Relaxed structures: TbFe4Al8

One point defect at a time was put into TbFe4Al8: Fe vacancy; Al-on-Fe antisite; H interstitial. The perfect cell has 26 atoms. Its lattice was held, and the atoms relaxed.

TbFe4Al8 (I4/mmm), spin-polarized, relaxed in PBEsol:
{"group": "I4/mmm", "cell": {"a": 8.613, "c": 4.96}, "sites": [["Al", "8i", 0, 0.3396, 0], ["Al", "8j", 0, 0.22, 0.5], ["Fe", "8f", 0.25, 0.25, 0.25], ["Tb", "2a", 0, 0, 0]]}

A neutral Fe vacancy in TbFe4Al8 (I4/mmm), 26-atom cell, spin-polarized, relaxed in PBEsol:
25
Lattice="4.3065 4.3065 -2.48 -4.3065 4.3065 2.48 4.3065 4.3065 7.44" pbc="T T T"
Al 2.387 4.278 0.004
Al 0.024 5.663 0.003
Al 4.337 6.226 -0.001
Fe -2.109 2.13 1.221
Fe 2.153 6.46 1.24
Fe 6.442 6.466 1.28
Al -1.379 4.28 2.423
Al 1.379 4.333 2.537
Tb 4.325 4.342 2.484
Al -0.031 6.693 2.481
Al 4.283 7.256 2.477
Al 1.92 8.642 2.476
Fe 2.109 6.483 3.739
Fe 6.46 6.46 3.72
Al 2.418 4.313 4.967
Al -0.003 5.704 5.015
Al 4.301 6.196 4.952
Al 2.934 8.611 4.955
Al 5.679 8.615 4.965
Fe 2.153 6.46 6.2
Al 0.006 6.723 7.448
Al 4.309 7.215 7.385
Al 1.888 8.607 7.433
Tb 4.288 12.884 7.436
Fe 2.171 10.76 8.64

A neutral Al-on-Fe antisite in TbFe4Al8 (I4/mmm), 26-atom cell, spin-polarized, relaxed in PBEsol:
26
Lattice="4.3065 4.3065 -2.48 -4.3065 4.3065 2.48 4.3065 4.3065 7.44" pbc="T T T"
Al 2.375 4.372 -0.066
Al 4.251 6.167 0.06
Al 2.153 2.153 1.24
Fe 2.153 6.46 1.24
Fe -2.147 6.465 1.272
Al -1.343 4.222 2.395
Al 0.055 6.753 2.42
Tb -4.293 4.316 2.473
Tb 4.293 4.297 2.487
Al 4.319 7.231 2.485
Al 1.931 8.548 2.546
Al 1.343 4.391 2.565
Fe 2.147 2.148 3.688
Fe 2.148 6.457 3.745
Fe 6.46 6.46 3.72
Al 5.681 8.608 4.931
Al 2.46 4.294 4.97
Al 0.088 5.646 5.024
Al 4.307 6.21 4.954
Al 2.932 8.618 4.989
Fe 2.153 6.46 6.2
Al -0.001 6.709 7.446
Al 4.218 7.273 7.376
Al 1.846 8.625 7.43
Al 4.294 9.995 7.435
Fe 2.158 6.462 8.655

A neutral H interstitial in TbFe4Al8 (I4/mmm), 26-atom cell, spin-polarized, relaxed in PBEsol:
27
Lattice="4.3065 4.3065 -2.48 -4.3065 4.3065 2.48 4.3065 4.3065 7.44" pbc="T T T"
Al 2.356 4.252 -0.002
Al 4.244 6.148 -0.004
Fe 2.101 2.104 1.246
Fe 2.101 6.404 1.241
Fe 6.425 6.426 1.194
Tb 4.213 4.215 2.481
Al -1.439 4.254 2.481
Al 1.306 4.262 2.48
Al -0.056 6.66 2.479
Al 4.219 7.212 2.479
Al 1.823 8.559 2.476
Fe 2.103 6.412 3.721
Al 2.359 4.253 4.962
Al -0.044 5.617 4.96
Al 4.255 6.133 4.964
Al 2.908 8.527 4.96
Al 5.631 8.569 4.96
H 1.419 10.029 4.96
Fe 2.101 6.413 6.199
Fe 2.119 10.73 6.245
Fe 6.407 10.711 6.199
Al -0.053 6.668 7.441
Al 4.256 7.176 7.44
Al 1.845 8.553 7.445
Al 4.262 9.934 7.44
Tb 4.25 12.861 7.439
Fe 2.103 10.714 8.675
